Relaxed structures: Sc3In2Ga

In Sc3In2Ga, a fraction x of the Ga atoms was replaced by Sn. Every composition used one cell of 12 atoms with 2 of these sites, and the atoms and the lattice relaxed.

Sc3In2Ga (P4/mmm), relaxed in r2SCAN+D3(BJ)-ATM+SOC (our DFT code):
{"group": "P4/mmm", "cell": {"a": 3.15, "c": 12.514}, "sites": [["Ga", "1d", 0.5, 0.5, 0.5], ["In", "2h", 0.5, 0.5, 0.1736], ["Sc", "1a", 0, 0, 0], ["Sc", "2g", 0, 0, 0.3514]]}

Sc3In2Ga (P4/mmm), relaxed in TM (VASP):
{"group": "P4/mmm", "cell": {"a": 3.14, "c": 12.53}, "sites": [["Ga", "1d", 0.5, 0.5, 0.5], ["In", "2h", 0.5, 0.5, 0.1738], ["Sc", "1a", 0, 0, 0], ["Sc", "2g", 0, 0, 0.3514]]}

Sc3In2Ga (P4/mmm), relaxed in HSE06 (our DFT code):
{"group": "P4/mmm", "cell": {"a": 3.172, "c": 12.593}, "sites": [["Ga", "1d", 0.5, 0.5, 0.5], ["In", "2h", 0.5, 0.5, 0.1731], ["Sc", "1a", 0, 0, 0], ["Sc", "2g", 0, 0, 0.3511]]}

Sc6In4GaSn (I4/mmm), relaxed in PBEsol (our DFT code):
{"group": "I4/mmm", "cell": {"a": 4.466, "c": 25.314}, "sites": [["Ga", "2a", 0, 0, 0], ["In", "4e", 0, 0, 0.1651], ["In", "4e", 0, 0, 0.3349], ["Sc", "4d", 0, 0.5, 0.25], ["Sc", "8g", 0, 0.5, 0.0792], ["Sn", "2b", 0, 0, 0.5]]}

Sc6In4GaSn (I4/mmm), relaxed in r2SCAN+D3(BJ)-ATM+SOC (our DFT code):
{"group": "I4/mmm", "cell": {"a": 4.497, "c": 25.38}, "sites": [["Ga", "2a", 0, 0, 0], ["In", "4e", 0, 0, 0.1651], ["In", "4e", 0, 0, 0.3349], ["Sc", "4d", 0, 0.5, 0.25], ["Sc", "8g", 0, 0.5, 0.0793], ["Sn", "2b", 0, 0, 0.5]]}

Sc6In4GaSn (I4/mmm), relaxed in TM (VASP):
{"group": "I4/mmm", "cell": {"a": 4.468, "c": 25.553}, "sites": [["Ga", "2a", 0, 0, 0], ["In", "4e", 0, 0, 0.1649], ["In", "4e", 0, 0, 0.3351], ["Sc", "4d", 0, 0.5, 0.25], ["Sc", "8g", 0, 0.5, 0.0787], ["Sn", "2b", 0, 0, 0.5]]}

Sc6In4GaSn (I4/mmm), relaxed in HSE06 (our DFT code):
{"group": "I4/mmm", "cell": {"a": 4.532, "c": 25.481}, "sites": [["Ga", "2a", 0, 0, 0], ["In", "4e", 0, 0, 0.1652], ["In", "4e", 0, 0, 0.3349], ["Sc", "4d", 0, 0.5, 0.25], ["Sc", "8g", 0, 0.5, 0.0797], ["Sn", "2b", 0, 0, 0.5]]}

Sc3In2Sn (P4/mmm), relaxed in r2SCAN (our DFT code):
{"group": "P4/mmm", "cell": {"a": 3.241, "c": 12.814}, "sites": [["In", "2h", 0.5, 0.5, 0.1666], ["Sc", "1a", 0, 0, 0], ["Sc", "2g", 0, 0, 0.3326], ["Sn", "1d", 0.5, 0.5, 0.5]]}

Sc3In2Sn (P4/mmm), relaxed in PBEsol (our DFT code):
{"group": "P4/mmm", "cell": {"a": 3.198, "c": 12.73}, "sites": [["In", "2h", 0.5, 0.5, 0.1665], ["Sc", "1a", 0, 0, 0], ["Sc", "2g", 0, 0, 0.3329], ["Sn", "1d", 0.5, 0.5, 0.5]]}
